Trigonal MgSnF6 from first principles

MgSnF6 was derived from MgTiF6 (P-31c) by replacing Ti by Sn.

Structure relaxed by r2SCAN in the program VASP. Also run on that structure: the hybrid HSE06 (VASP). Relaxed separately: PBEsol (GPAW) and the machine-learned potential SevenNet-0.

Computing times, on virtual CPUs of a shared AMD EPYC server
Method | k-points | One run
r2SCAN (VASP) | 6×6×3 | not given
PBEsol (GPAW) | 6×6×3 | 5.5 min on 2 CPUs
SCAN (VASP) | 6×6×3 | not given
MVS (VASP) | 6×6×3 | not given
HSE06 (VASP) | 3×3×2 | not given
HSE06+BSE (VASP) | 4×4×2 | not given
SevenNet-0 | n/a | under 1 s on 1 CPU
One run is the wall time to compute the 16-atom cell from scratch, at fixed geometry with those k-points, plus any analysis of its bands, orbitals and charges, which differs between methods. The time of a method with +BSE in its name includes its semilocal bands and screening, but not the run whose gap it borrows.

Optical values are for the mean permittivity over polarisations, from direct transitions, broadened by 0.1 eV or more, and lack excitons, local fields and phonons. They have a k-mesh of their own (8×8×4), which can leave them a few per cent off. For HSE06 they come from the transitions of r2SCAN, all moved by the difference between the direct gaps, which can jump by a few tenths of an eV where that gap changes its k-point or its bands. The onset of absorption is not the band gap. In tests on known crystals, it was typically 23% too low in PBEsol and 8% too low in r2SCAN, but 9% too high with the hybrid HSE06. In tests on transparent crystals, the index at 589 nm was typically 11% too high in PBEsol and 6% too high in r2SCAN, and 3 or 4% off with the hybrid HSE06. In tests on known crystals, the index and extinction at 193 nm were typically 0.1 off, and at times 0.6. A method whose gap is too narrow can find absorption in a crystal that is really transparent at that wavelength.

Property | r2SCAN | HSE06 | PBEsol | SevenNet-0
Band gap (eV) | 6.10 | 7.57 | 5.14 | n/a
Formation energy (eV/atom) | −3.171 | n/a | −2.901 | −2.856
Volume per atom (Å³) | 12.64 | n/a | 12.94 | 13.74
Onset of strong absorption (10 per μm), in eV | 6.91 | 8.13 | 6.01 | n/a
Reflectance at 589 nm (%) | 3.1 | 2.6 | 3.8 | n/a
Refractive index at 589 nm | 1.42 | 1.39 | 1.48 | n/a
Extinction coefficient at 193 nm | 0.08 | 0.00 | 0.24 | n/a
Bulk modulus (GPa) | n/a | n/a | n/a | 29
Harmonic-mean electron mass (m_e) | 0.635 | n/a | n/a | n/a

In r2SCAN the valence edge is mainly F p; the conduction edge is mainly Sn s and F p. Excitons were added by the Bethe-Salpeter equation (HSE06+BSE, in VASP), on PBEsol bands moved rigidly to the gap of HSE06. In tests, such excitons' binding energies lay up to 35% above those of published calculations. The ions are held still. In a polar crystal their screening weakens the real binding, at times severalfold if it is well under 1 eV. The equation's k-mesh and limited bands can put its refractive index 5% off, or 10% near the absorption edge. HSE06's gap is often 1 to 3 eV too narrow in a wide-gap crystal, and about 1 eV in a thin film, which puts the excitons too low by as much, and an index up to 15% too high. In HSE06+BSE, the lowest direct exciton's binding energy is 2.37 eV, the lowest bright exciton's energy is 5.54 eV, the onset of strong absorption is 5.41 eV and the mean refractive index at 589 nm is 1.51. The binding energy counts from the smallest direct gap, and that exciton is dark or weak.

At 0 K, SevenNet-0 finds no imaginary vibration in a supercell of 64 atoms.

data_MgSnF6
_symmetry_space_group_name_H-M 'P-31c'
_symmetry_Int_Tables_number 163
_cell_length_a 4.99
_cell_length_b 4.99
_cell_length_c 9.376
_cell_angle_alpha 90
_cell_angle_beta 90
_cell_angle_gamma 120
loop_
_atom_site_label
_atom_site_fract_x
_atom_site_fract_y
_atom_site_fract_z
F1 0.0309 0.3358 0.1236
Mg1 0.3333 0.6667 0.25
Sn1 0 0 0

Mg has 6 F at 1.98 Å; Sn has 6 F at 1.98 Å.